Relaxed structures: PtAg2H2

A uniaxial stress strained PtAg2H2 along [010]. Positive strain is tensile. Indices refer to the conventional cell of the ordered crystal (Immm). The atoms and the rest of the lattice relaxed, so that the only stress is the imposed one.

PtAg2H2 (Immm), -0.75% uniaxial strain along [010], relaxed in PBEsol (VASP):
{"group": "Immm", "cell": {"a": 2.896, "b": 3.776, "c": 10.382}, "sites": [["Ag", "4i", 0, 0, 0.3479], ["H", "4i", 0, 0, 0.162], ["Pt", "2a", 0, 0, 0]]}

PtAg2H2 (Immm), +0.75% uniaxial strain along [010], relaxed in PBEsol (VASP):
{"group": "Immm", "cell": {"a": 2.881, "b": 3.833, "c": 10.319}, "sites": [["Ag", "4i", 0, 0, 0.3491], ["H", "4i", 0, 0, 0.1628], ["Pt", "2a", 0, 0, 0]]}

PtAg2H2 (Immm), +1.5% uniaxial strain along [010], relaxed in PBEsol (VASP):
{"group": "Immm", "cell": {"a": 2.872, "b": 3.862, "c": 10.291}, "sites": [["Ag", "4i", 0, 0, 0.3497], ["H", "4i", 0, 0, 0.1631], ["Pt", "2a", 0, 0, 0]]}

PtAg2H2 (Immm), +1.5% uniaxial strain along [010], other dimensions held, relaxed in PBEsol (VASP):
{"group": "Immm", "cell": {"a": 2.889, "b": 3.862, "c": 10.349}, "sites": [["Ag", "4i", 0, 0, 0.3499], ["H", "4i", 0, 0, 0.1625], ["Pt", "2a", 0, 0, 0]]}
